Relaxed structures: TiNb3O8

Hydrostatic pressure was applied to TiNb3O8. The atoms and the lattice relaxed at each pressure.

TiNb3O8 (Immm), unstable to distortion according to a learned potential, relaxed in revPBE (SIESTA):
{"group": "Immm", "cell": {"a": 5.988, "b": 6.841, "c": 6.934}, "sites": [["Nb", "2b", 0, 0.5, 0.5], ["Nb", "4f", 0.2418, 0, 0.5], ["O", "4i", 0, 0, 0.2902], ["O", "4j", 0, 0.5, 0.2052], ["O", "8n", 0.2473, 0.2008, 0], ["Ti", "2a", 0, 0, 0]]}

TiNb3O8 (Immm), at 4 GPa, relaxed in r2SCAN (VASP):
{"group": "Immm", "cell": {"a": 5.911, "b": 6.691, "c": 6.842}, "sites": [["Nb", "2b", 0, 0.5, 0.5], ["Nb", "4f", 0.2271, 0, 0.5], ["O", "4i", 0, 0, 0.2794], ["O", "4j", 0, 0.5, 0.2099], ["O", "8n", 0.2435, 0.2034, 0], ["Ti", "2a", 0, 0, 0]]}

TiNb3O8 (Immm), at 4 GPa, relaxed in PBEsol (VASP):
{"group": "Immm", "cell": {"a": 5.86, "b": 6.716, "c": 6.81}, "sites": [["Nb", "2b", 0, 0.5, 0.5], ["Nb", "4f", 0.2446, 0, 0.5], ["O", "4i", 0, 0, 0.2901], ["O", "4j", 0, 0.5, 0.207], ["O", "8n", 0.2461, 0.2016, 0], ["Ti", "2a", 0, 0, 0]]}

TiNb3O8 (Immm), at 4 GPa, relaxed in revPBE (SIESTA):
{"group": "Immm", "cell": {"a": 5.956, "b": 6.796, "c": 6.892}, "sites": [["Nb", "2b", 0, 0.5, 0.5], ["Nb", "4f", 0.2388, 0, 0.5], ["O", "4i", 0, 0, 0.2873], ["O", "4j", 0, 0.5, 0.2057], ["O", "8n", 0.2464, 0.2013, 0], ["Ti", "2a", 0, 0, 0]]}

TiNb3O8 (Immm), at 8 GPa, relaxed in r2SCAN (VASP):
{"group": "Immm", "cell": {"a": 5.883, "b": 6.656, "c": 6.809}, "sites": [["Nb", "2b", 0, 0.5, 0.5], ["Nb", "4f", 0.2273, 0, 0.5], ["O", "4i", 0, 0, 0.279], ["O", "4j", 0, 0.5, 0.2099], ["O", "8n", 0.2429, 0.2036, 0], ["Ti", "2a", 0, 0, 0]]}

TiNb3O8 (Immm), at 8 GPa, relaxed in PBEsol (VASP):
{"group": "Immm", "cell": {"a": 5.831, "b": 6.68, "c": 6.777}, "sites": [["Nb", "2b", 0, 0.5, 0.5], ["Nb", "4f", 0.2432, 0, 0.5], ["O", "4i", 0, 0, 0.2886], ["O", "4j", 0, 0.5, 0.2074], ["O", "8n", 0.2452, 0.202, 0], ["Ti", "2a", 0, 0, 0]]}

TiNb3O8 (Immm), at 8 GPa, relaxed in revPBE (SIESTA):
{"group": "Immm", "cell": {"a": 5.927, "b": 6.753, "c": 6.856}, "sites": [["Nb", "2b", 0, 0.5, 0.5], ["Nb", "4f", 0.2369, 0, 0.5], ["O", "4i", 0, 0, 0.2855], ["O", "4j", 0, 0.5, 0.2064], ["O", "8n", 0.2453, 0.2019, 0], ["Ti", "2a", 0, 0, 0]]}

TiNb3O8 (Immm), at 16 GPa, relaxed in r2SCAN (VASP):
{"group": "Immm", "cell": {"a": 5.834, "b": 6.595, "c": 6.75}, "sites": [["Nb", "2b", 0, 0.5, 0.5], ["Nb", "4f", 0.2276, 0, 0.5], ["O", "4i", 0, 0, 0.2785], ["O", "4j", 0, 0.5, 0.2097], ["O", "8n", 0.2419, 0.2038, 0], ["Ti", "2a", 0, 0, 0]]}

TiNb3O8 (Immm), at 16 GPa, relaxed in PBEsol (VASP):
{"group": "Immm", "cell": {"a": 5.78, "b": 6.608, "c": 6.719}, "sites": [["Nb", "2b", 0, 0.5, 0.5], ["Nb", "4f", 0.2384, 0, 0.5], ["O", "4i", 0, 0, 0.2847], ["O", "4j", 0, 0.5, 0.2081], ["O", "8n", 0.2429, 0.2031, 0], ["Ti", "2a", 0, 0, 0]]}

TiNb3O8 (Immm), at 16 GPa, relaxed in revPBE (SIESTA):
{"group": "Immm", "cell": {"a": 5.87, "b": 6.679, "c": 6.792}, "sites": [["Nb", "2b", 0, 0.5, 0.5], ["Nb", "4f", 0.2351, 0, 0.5], ["O", "4i", 0, 0, 0.2834], ["O", "4j", 0, 0.5, 0.2074], ["O", "8n", 0.2434, 0.2027, 0], ["Ti", "2a", 0, 0, 0]]}
